Relaxed structures: Sc4Al3N7

In Sc4Al3N7, one Al atom in 9 (site 1 of 2) was replaced by Zn, Ge or Cd. All runs used one cell of 42 atoms, in which the atoms and the lattice relaxed.

Sc4Al3N7 (C2/m), relaxed in SG4 (VASP):
{"group": "C2/m", "cell": {"a": 13.421, "b": 3.03, "c": 7.444, "beta": 112.72}, "sites": [["Al", "2d", 0, 0.5, 0.5], ["Al", "4i", 0.2121, 0, 0.6406], ["N", "2b", 0, 0.5, 0], ["N", "4i", 0.0696, 0, 0.6967], ["N", "4i", 0.1491, 0.5, 0.4472], ["N", "4i", 0.2182, 0, 0.1546], ["Sc", "4i", 0.0759, 0, 0.2273], ["Sc", "4i", 0.142, 0.5, 0.9243]]}

Sc4Al3N7 (C2/m), relaxed in r2SCAN+SOC (our DFT code):
{"group": "C2/m", "cell": {"a": 13.482, "b": 3.036, "c": 7.481, "beta": 112.78}, "sites": [["Al", "2d", 0, 0.5, 0.5], ["Al", "4i", 0.2111, 0, 0.6399], ["N", "2b", 0, 0.5, 0], ["N", "4i", 0.0694, 0, 0.6962], ["N", "4i", 0.1488, 0.5, 0.4475], ["N", "4i", 0.2187, 0, 0.1555], ["Sc", "4i", 0.0764, 0, 0.2274], ["Sc", "4i", 0.1419, 0.5, 0.9241]]}

Sc4Al3N7 (C2/m), relaxed in HSE06 (our DFT code):
{"group": "C2/m", "cell": {"a": 13.447, "b": 3.031, "c": 7.461, "beta": 112.76}, "sites": [["Al", "2d", 0, 0.5, 0.5], ["Al", "4i", 0.2111, 0, 0.6398], ["N", "2b", 0, 0.5, 0], ["N", "4i", 0.0694, 0, 0.6967], ["N", "4i", 0.1487, 0.5, 0.4469], ["N", "4i", 0.2186, 0, 0.155], ["Sc", "4i", 0.0765, 0, 0.2274], ["Sc", "4i", 0.1419, 0.5, 0.9238]]}

Zn substituting for Al (site 1 of 2) in Sc4Al3N7 (C2/m), 1 in 9, relaxed in r2SCAN (our DFT code):
{"group": "C2/m", "cell": {"a": 13.521, "b": 9.152, "c": 7.471, "beta": 112.62}, "sites": [["Al", "4h", 0, 0.3333, 0.5], ["Al", "4i", 0.2129, 0.5, 0.6394], ["Al", "8j", 0.2112, 0.1669, 0.6395], ["N", "2a", 0, 0, 0], ["N", "4g", 0, 0.334, 0], ["N", "4i", 0.0696, 0.5, 0.6965], ["N", "4i", 0.1589, 0, 0.4441], ["N", "4i", 0.2193, 0.5, 0.1575], ["N", "8j", 0.0726, 0.1735, 0.7027], ["N", "8j", 0.1469, 0.332, 0.4464], ["N", "8j", 0.2181, 0.1669, 0.1543], ["Sc", "4i", 0.0753, 0.5, 0.228], ["Sc", "4i", 0.1407, 0, 0.9203], ["Sc", "8j", 0.0759, 0.166, 0.229], ["Sc", "8j", 0.1429, 0.3341, 0.9263], ["Zn", "2c", 0, 0, 0.5]]}

Zn substituting for Al (site 1 of 2) in Sc4Al3N7 (C2/m), 1 in 9, relaxed in PBEsol (our DFT code):
{"group": "C2/m", "cell": {"a": 13.458, "b": 9.134, "c": 7.431, "beta": 112.58}, "sites": [["Al", "4h", 0, 0.3332, 0.5], ["Al", "4i", 0.213, 0.5, 0.6409], ["Al", "8j", 0.212, 0.1669, 0.6403], ["N", "2a", 0, 0, 0], ["N", "4g", 0, 0.3339, 0], ["N", "4i", 0.0698, 0.5, 0.6977], ["N", "4i", 0.1585, 0, 0.4437], ["N", "4i", 0.2186, 0.5, 0.1563], ["N", "8j", 0.0727, 0.1734, 0.7039], ["N", "8j", 0.1468, 0.3321, 0.4459], ["N", "8j", 0.2176, 0.1668, 0.1531], ["Sc", "4i", 0.0749, 0.5, 0.2278], ["Sc", "4i", 0.1407, 0, 0.9203], ["Sc", "8j", 0.0755, 0.1658, 0.2289], ["Sc", "8j", 0.1429, 0.334, 0.9268], ["Zn", "2c", 0, 0, 0.5]]}

Zn substituting for Al (site 1 of 2) in Sc4Al3N7 (C2/m), 1 in 9, relaxed in SG4 (VASP):
{"group": "C2/m", "cell": {"a": 13.458, "b": 9.134, "c": 7.432, "beta": 112.56}, "sites": [["Al", "4h", 0, 0.3333, 0.5], ["Al", "4i", 0.213, 0.5, 0.6408], ["Al", "8j", 0.2121, 0.1669, 0.6402], ["N", "2a", 0, 0, 0], ["N", "4g", 0, 0.3339, 0], ["N", "4i", 0.0698, 0.5, 0.697], ["N", "4i", 0.1588, 0, 0.4442], ["N", "4i", 0.2188, 0.5, 0.1568], ["N", "8j", 0.0728, 0.1737, 0.7034], ["N", "8j", 0.1471, 0.3321, 0.4464], ["N", "8j", 0.2177, 0.1667, 0.1536], ["Sc", "4i", 0.0749, 0.5, 0.228], ["Sc", "4i", 0.1407, 0, 0.9202], ["Sc", "8j", 0.0755, 0.1658, 0.2292], ["Sc", "8j", 0.1429, 0.334, 0.9268], ["Zn", "2c", 0, 0, 0.5]]}

Zn substituting for Al (site 1 of 2) in Sc4Al3N7 (C2/m), 1 in 9, relaxed in r2SCAN+SOC (our DFT code):
{"group": "C2/m", "cell": {"a": 13.521, "b": 9.152, "c": 7.471, "beta": 112.62}, "sites": [["Al", "4h", 0, 0.3333, 0.5], ["Al", "4i", 0.2129, 0.5, 0.6394], ["Al", "8j", 0.2113, 0.1669, 0.6394], ["N", "2a", 0, 0, 0], ["N", "4g", 0, 0.334, 0], ["N", "4i", 0.0696, 0.5, 0.6964], ["N", "4i", 0.1589, 0, 0.4441], ["N", "4i", 0.2193, 0.5, 0.1575], ["N", "8j", 0.0726, 0.1735, 0.7026], ["N", "8j", 0.147, 0.332, 0.4464], ["N", "8j", 0.2181, 0.1669, 0.1543], ["Sc", "4i", 0.0753, 0.5, 0.2279], ["Sc", "4i", 0.1407, 0, 0.9202], ["Sc", "8j", 0.076, 0.166, 0.2289], ["Sc", "8j", 0.1429, 0.3341, 0.9262], ["Zn", "2c", 0, 0, 0.5]]}

Zn substituting for Al (site 1 of 2) in Sc4Al3N7 (C2/m), 1 in 9, relaxed in HSE06 (our DFT code):
{"group": "C2/m", "cell": {"a": 13.481, "b": 9.147, "c": 7.455, "beta": 112.64}, "sites": [["Al", "4h", 0, 0.3333, 0.5], ["Al", "4i", 0.2128, 0.5, 0.6394], ["Al", "8j", 0.211, 0.167, 0.6395], ["N", "2a", 0, 0, 0], ["N", "4g", 0, 0.3341, 0], ["N", "4i", 0.0696, 0.5, 0.6968], ["N", "4i", 0.1586, 0, 0.4437], ["N", "4i", 0.2193, 0.5, 0.1572], ["N", "8j", 0.0727, 0.1738, 0.7038], ["N", "8j", 0.1469, 0.3321, 0.4459], ["N", "8j", 0.218, 0.1668, 0.154], ["Sc", "4i", 0.0755, 0.5, 0.228], ["Sc", "4i", 0.1408, 0, 0.9202], ["Sc", "8j", 0.076, 0.1661, 0.2288], ["Sc", "8j", 0.1428, 0.3341, 0.9257], ["Zn", "2c", 0, 0, 0.5]]}

Ge substituting for Al (site 1 of 2) in Sc4Al3N7 (C2/m), 1 in 9, relaxed in r2SCAN (our DFT code):
{"group": "C2/m", "cell": {"a": 13.507, "b": 9.091, "c": 7.504, "beta": 112.95}, "sites": [["Al", "4h", 0, 0.3352, 0.5], ["Al", "4i", 0.2071, 0.5, 0.6415], ["Al", "8j", 0.2125, 0.1675, 0.6399], ["Ge", "2c", 0, 0, 0.5], ["N", "2a", 0, 0, 0], ["N", "4g", 0, 0.3328, 0], ["N", "4i", 0.0692, 0.5, 0.6951], ["N", "4i", 0.1454, 0, 0.451], ["N", "4i", 0.219, 0.5, 0.1558], ["N", "8j", 0.0689, 0.1668, 0.6939], ["N", "8j", 0.15, 0.3339, 0.448], ["N", "8j", 0.2196, 0.1663, 0.1573], ["Sc", "4i", 0.076, 0.5, 0.2259], ["Sc", "4i", 0.1432, 0, 0.9285], ["Sc", "8j", 0.0762, 0.167, 0.2253], ["Sc", "8j", 0.1422, 0.3336, 0.9269]]}

Ge substituting for Al (site 1 of 2) in Sc4Al3N7 (C2/m), 1 in 9, relaxed in PBEsol (our DFT code):
{"group": "C2/m", "cell": {"a": 13.437, "b": 9.075, "c": 7.464, "beta": 112.84}, "sites": [["Al", "4h", 0, 0.3353, 0.5], ["Al", "4i", 0.209, 0.5, 0.6416], ["Al", "8j", 0.2136, 0.1674, 0.6406], ["Ge", "2c", 0, 0, 0.5], ["N", "2a", 0, 0, 0], ["N", "4g", 0, 0.3328, 0], ["N", "4i", 0.0694, 0.5, 0.6962], ["N", "4i", 0.1465, 0, 0.4497], ["N", "4i", 0.2183, 0.5, 0.1542], ["N", "8j", 0.0692, 0.1666, 0.6947], ["N", "8j", 0.1498, 0.3338, 0.4471], ["N", "8j", 0.2188, 0.1664, 0.1558], ["Sc", "4i", 0.0755, 0.5, 0.2254], ["Sc", "4i", 0.1433, 0, 0.9288], ["Sc", "8j", 0.0757, 0.1671, 0.2247], ["Sc", "8j", 0.1423, 0.3337, 0.9267]]}

Ge substituting for Al (site 1 of 2) in Sc4Al3N7 (C2/m), 1 in 9, relaxed in SG4 (VASP):
{"group": "C2/m", "cell": {"a": 13.437, "b": 9.073, "c": 7.465, "beta": 112.85}, "sites": [["Al", "4h", 0, 0.3353, 0.5], ["Al", "4i", 0.209, 0.5, 0.6416], ["Al", "8j", 0.2135, 0.1674, 0.6406], ["Ge", "2c", 0, 0, 0.5], ["N", "2a", 0, 0, 0], ["N", "4g", 0, 0.3328, 0], ["N", "4i", 0.0694, 0.5, 0.6957], ["N", "4i", 0.1467, 0, 0.4503], ["N", "4i", 0.2185, 0.5, 0.1548], ["N", "8j", 0.0692, 0.1665, 0.6941], ["N", "8j", 0.15, 0.3338, 0.4477], ["N", "8j", 0.219, 0.1665, 0.1563], ["Sc", "4i", 0.0756, 0.5, 0.2257], ["Sc", "4i", 0.1433, 0, 0.9287], ["Sc", "8j", 0.0758, 0.1671, 0.2251], ["Sc", "8j", 0.1422, 0.3337, 0.9266]]}

Ge substituting for Al (site 1 of 2) in Sc4Al3N7 (C2/m), 1 in 9, relaxed in r2SCAN+SOC (our DFT code):
{"group": "C2/m", "cell": {"a": 13.507, "b": 9.09, "c": 7.504, "beta": 112.95}, "sites": [["Al", "4h", 0, 0.3352, 0.5], ["Al", "4i", 0.2071, 0.5, 0.6416], ["Al", "8j", 0.2125, 0.1675, 0.6399], ["Ge", "2c", 0, 0, 0.5], ["N", "2a", 0, 0, 0], ["N", "4g", 0, 0.3328, 0], ["N", "4i", 0.0692, 0.5, 0.695], ["N", "4i", 0.1454, 0, 0.451], ["N", "4i", 0.219, 0.5, 0.1559], ["N", "8j", 0.0689, 0.1668, 0.6939], ["N", "8j", 0.15, 0.3339, 0.448], ["N", "8j", 0.2196, 0.1663, 0.1573], ["Sc", "4i", 0.076, 0.5, 0.2258], ["Sc", "4i", 0.1432, 0, 0.9285], ["Sc", "8j", 0.0762, 0.167, 0.2253], ["Sc", "8j", 0.1422, 0.3336, 0.9269]]}

Cd substituting for Al (site 1 of 2) in Sc4Al3N7 (C2/m), 1 in 9, relaxed in r2SCAN (our DFT code):
{"group": "C2/m", "cell": {"a": 13.567, "b": 9.209, "c": 7.496, "beta": 112.53}, "sites": [["Al", "4h", 0, 0.3361, 0.5], ["Al", "4i", 0.2124, 0.5, 0.6386], ["Al", "8j", 0.213, 0.1683, 0.6396], ["Cd", "2c", 0, 0, 0.5], ["N", "2a", 0, 0, 0], ["N", "4g", 0, 0.3347, 0], ["N", "4i", 0.0698, 0.5, 0.6959], ["N", "4i", 0.1627, 0, 0.4428], ["N", "4i", 0.2195, 0.5, 0.1581], ["N", "8j", 0.0753, 0.1794, 0.7085], ["N", "8j", 0.1465, 0.3314, 0.4452], ["N", "8j", 0.2176, 0.1668, 0.1536], ["Sc", "4i", 0.0748, 0.5, 0.2274], ["Sc", "4i", 0.1419, 0, 0.9239], ["Sc", "8j", 0.0761, 0.1669, 0.2271], ["Sc", "8j", 0.1435, 0.335, 0.9279]]}

Cd substituting for Al (site 1 of 2) in Sc4Al3N7 (C2/m), 1 in 9, relaxed in PBEsol (our DFT code):
{"group": "C2/m", "cell": {"a": 13.504, "b": 9.184, "c": 7.458, "beta": 112.49}, "sites": [["Al", "4h", 0, 0.3356, 0.5], ["Al", "4i", 0.2124, 0.5, 0.6404], ["Al", "8j", 0.2138, 0.1681, 0.6403], ["Cd", "2c", 0, 0, 0.5], ["N", "2a", 0, 0, 0], ["N", "4g", 0, 0.3346, 0], ["N", "4i", 0.07, 0.5, 0.6972], ["N", "4i", 0.1625, 0, 0.4421], ["N", "4i", 0.2189, 0.5, 0.1572], ["N", "8j", 0.0753, 0.1792, 0.7096], ["N", "8j", 0.1464, 0.3315, 0.4447], ["N", "8j", 0.2171, 0.1666, 0.1523], ["Sc", "4i", 0.0743, 0.5, 0.2272], ["Sc", "4i", 0.1418, 0, 0.9237], ["Sc", "8j", 0.0756, 0.1667, 0.2271], ["Sc", "8j", 0.1435, 0.3349, 0.9287]]}

Cd substituting for Al (site 1 of 2) in Sc4Al3N7 (C2/m), 1 in 9, relaxed in SG4 (VASP):
{"group": "C2/m", "cell": {"a": 13.505, "b": 9.186, "c": 7.46, "beta": 112.46}, "sites": [["Al", "4h", 0, 0.3357, 0.5], ["Al", "4i", 0.2123, 0.5, 0.6404], ["Al", "8j", 0.2138, 0.1682, 0.6403], ["Cd", "2c", 0, 0, 0.5], ["N", "2a", 0, 0, 0], ["N", "4g", 0, 0.3347, 0], ["N", "4i", 0.0701, 0.5, 0.6966], ["N", "4i", 0.1629, 0, 0.4426], ["N", "4i", 0.2192, 0.5, 0.158], ["N", "8j", 0.0755, 0.1798, 0.7095], ["N", "8j", 0.1465, 0.3315, 0.4452], ["N", "8j", 0.2172, 0.1665, 0.1528], ["Sc", "4i", 0.0744, 0.5, 0.2276], ["Sc", "4i", 0.1418, 0, 0.9236], ["Sc", "8j", 0.0756, 0.1667, 0.2274], ["Sc", "8j", 0.1436, 0.335, 0.9289]]}

Cd substituting for Al (site 1 of 2) in Sc4Al3N7 (C2/m), 1 in 9, relaxed in r2SCAN+SOC (our DFT code):
{"group": "C2/m", "cell": {"a": 13.567, "b": 9.208, "c": 7.496, "beta": 112.53}, "sites": [["Al", "4h", 0, 0.3361, 0.5], ["Al", "4i", 0.2124, 0.5, 0.6386], ["Al", "8j", 0.213, 0.1683, 0.6396], ["Cd", "2c", 0, 0, 0.5], ["N", "2a", 0, 0, 0], ["N", "4g", 0, 0.3347, 0], ["N", "4i", 0.0698, 0.5, 0.6959], ["N", "4i", 0.1627, 0, 0.4428], ["N", "4i", 0.2195, 0.5, 0.1581], ["N", "8j", 0.0753, 0.1794, 0.7084], ["N", "8j", 0.1465, 0.3314, 0.4452], ["N", "8j", 0.2176, 0.1668, 0.1536], ["Sc", "4i", 0.0748, 0.5, 0.2274], ["Sc", "4i", 0.1419, 0, 0.9239], ["Sc", "8j", 0.0762, 0.1669, 0.2272], ["Sc", "8j", 0.1435, 0.3351, 0.9279]]}

Cd substituting for Al (site 1 of 2) in Sc4Al3N7 (C2/m), 1 in 9, relaxed in HSE06 (our DFT code):
{"group": "C2/m", "cell": {"a": 13.533, "b": 9.192, "c": 7.481, "beta": 112.56}, "sites": [["Al", "4h", 0, 0.336, 0.5], ["Al", "4i", 0.2122, 0.5, 0.6386], ["Al", "8j", 0.2129, 0.1683, 0.6393], ["Cd", "2c", 0, 0, 0.5], ["N", "2a", 0, 0, 0], ["N", "4g", 0, 0.3346, 0], ["N", "4i", 0.0698, 0.5, 0.6964], ["N", "4i", 0.1624, 0, 0.4422], ["N", "4i", 0.2194, 0.5, 0.1574], ["N", "8j", 0.0752, 0.179, 0.7087], ["N", "8j", 0.1464, 0.3315, 0.4447], ["N", "8j", 0.2176, 0.1668, 0.1532], ["Sc", "4i", 0.075, 0.5, 0.2275], ["Sc", "4i", 0.142, 0, 0.9237], ["Sc", "8j", 0.0764, 0.167, 0.227], ["Sc", "8j", 0.1434, 0.3351, 0.9277]]}
